Relaxed structures: Ba2Hf2P3Br3

In Ba2Hf2P3Br3, every P atom was replaced by As or Bi. Each began in the structure of Ba2Hf2P3Br3, and the atoms and the lattice relaxed within its symmetry.

Ba2Hf2As3Br3 (P-6m2), held on the lattice of Ba2Hf2P3Br3, relaxed in PBEsol (GPAW):
{"group": "P-6m2", "cell": {"a": 6.921, "c": 6.351}, "sites": [["As", "3k", 0.3719, 0.1859, 0.5], ["Ba", "1d", "1/3", "2/3", 0.5], ["Ba", "1e", "2/3", "1/3", 0], ["Br", "3j", 0.176, 0.3519, 0], ["Hf", "2g", 0, 0, 0.2808]]}
